Relaxed structures: BeCd2HgSe4

In BeCd2HgSe4, every Hg atom was replaced by Mg, Zn or Pb. Each began in the structure of BeCd2HgSe4, and the atoms and the lattice relaxed within its symmetry.

BeCd2PbSe4 (Pmm2), held on the lattice of BeCd2HgSe4, relaxed in PBEsol (VASP):
{"group": "Pmm2", "cell": {"a": 4.095, "b": 8.258, "c": 5.929}, "sites": [["Be", "1a", 0, 0, 0.977], ["Cd", "2h", 0.5, 0.2041, 0.4937], ["Pb", "1b", 0, 0.5, 0.016], ["Se", "1c", 0.5, 0, 0.1616], ["Se", "1d", 0.5, 0.5, 0.3424], ["Se", "2g", 0, 0.2066, 0.7578]]}
